Relaxed structures: Hf2Ti2CN3

One point defect at a time was put into Hf2Ti2CN3: C vacancy; N vacancy (next to 3 Hf and 3 Ti); Ti-on-Hf antisite. The perfect cell has 32 atoms. Its lattice was held, and the atoms relaxed.

Hf2Ti2CN3 (R-3m), relaxed in PBEsol (VASP):
{"group": "R-3m", "cell": {"a": 3.107, "c": 30.243}, "sites": [["C", "3a", 0, 0, 0], ["Hf", "6c", 0, 0, 0.1228], ["N", "3b", 0, 0, 0.5], ["N", "6c", 0, 0, 0.2525], ["Ti", "6c", 0, 0, 0.3721]]}

A neutral C vacancy in Hf2Ti2CN3 (R-3m), 32-atom cell, relaxed in PBEsol (VASP):
{"group": "R-3m", "cell": {"a": 6.214, "c": 30.243}, "sites": [["C", "9e", 0, 0.5, 0], ["Hf", "6c", 0, 0, 0.1218], ["Hf", "18h", 0.0001, 0.5, 0.1224], ["N", "3b", 0, 0, 0.5], ["N", "6c", 0, 0, 0.2534], ["N", "9d", 0, 0.5, 0.5], ["N", "18h", 0.0021, 0.5011, 0.747], ["Ti", "6c", 0, 0, 0.3713], ["Ti", "18h", 0.0165, 0.5083, 0.3745]]}

A neutral N vacancy (next to 3 Hf and 3 Ti) in Hf2Ti2CN3 (R-3m), 32-atom cell, relaxed in PBEsol (VASP):
{"group": "R3m", "cell": {"a": 6.214, "c": 30.243}, "sites": [["C", "3a", 0, 0, 0.9999], ["C", "9b", 0.1676, 0.3352, 0.3339], ["Hf", "3a", 0, 0, 0.122], ["Hf", "3a", 0, 0, 0.8772], ["Hf", "9b", 0.0001, 0.5, 0.877], ["Hf", "9b", 0.0028, 0.5014, 0.1233], ["N", "3a", 0, 0, 0.2525], ["N", "3a", 0, 0, 0.4998], ["N", "9b", 0, 0.5, 0.7473], ["N", "9b", 0.1667, 0.3333, 0.5856], ["N", "9b", 0.1677, 0.3354, 0.8338], ["Ti", "3a", 0, 0, 0.3722], ["Ti", "3a", 0, 0, 0.6291], ["Ti", "9b", 0.1681, 0.3362, 0.9609], ["Ti", "9b", 0.1737, 0.3475, 0.7048]]}

A neutral Ti-on-Hf antisite in Hf2Ti2CN3 (R-3m), 32-atom cell, relaxed in PBEsol (VASP):
{"group": "R3m", "cell": {"a": 6.214, "c": 30.243}, "sites": [["C", "3a", 0, 0, 0.9999], ["C", "9b", 0.1669, 0.3338, 0.3331], ["Hf", "3a", 0, 0, 0.1232], ["Hf", "9b", 0.1668, 0.3335, 0.2108], ["Hf", "9b", 0.1675, 0.3349, 0.4568], ["N", "3a", 0, 0, 0.2523], ["N", "3a", 0, 0, 0.5003], ["N", "3a", 0, 0, 0.7478], ["N", "9b", 0.0002, 0.5001, 0.7478], ["N", "9b", 0.0021, 0.501, 0.5006], ["N", "9b", 0.1692, 0.3383, 0.5851], ["Ti", "3a", 0, 0, 0.3719], ["Ti", "3a", 0, 0, 0.6282], ["Ti", "3a", 0, 0, 0.876], ["Ti", "9b", 0.0037, 0.5019, 0.6271], ["Ti", "9b", 0.1668, 0.3336, 0.7054]]}
